Relaxed structures: WSiC2

One point defect at a time was put into WSiC2: Si vacancy; C-on-Si antisite. The perfect cell has 28 atoms. Its lattice was held, and the atoms relaxed.

A neutral C-on-Si antisite in WSiC2 (R3m), 28-atom cell, relaxed in PBEsol (GPAW):
{"group": "R3", "cell": {"a": 8.175, "c": 16.738}, "sites": [["C", "3a", 0, 0, 0.1024], ["C", "3a", 0, 0, 0.1957], ["C", "3a", 0, 0, 0.5638], ["C", "9b", 0.039, 0.2042, 0.2281], ["C", "9b", 0.0492, 0.2398, 0.7456], ["C", "9b", 0.1438, 0.7145, 0.0806], ["C", "9b", 0.1495, 0.7224, 0.5647], ["Si", "9b", 0.0574, 0.2456, 0.8646], ["Si", "9b", 0.1398, 0.7194, 0.199], ["W", "3a", 0, 0, 0.6911], ["W", "9b", 0.0469, 0.2355, 0.3567], ["W", "9b", 0.1548, 0.7102, 0.693]]}
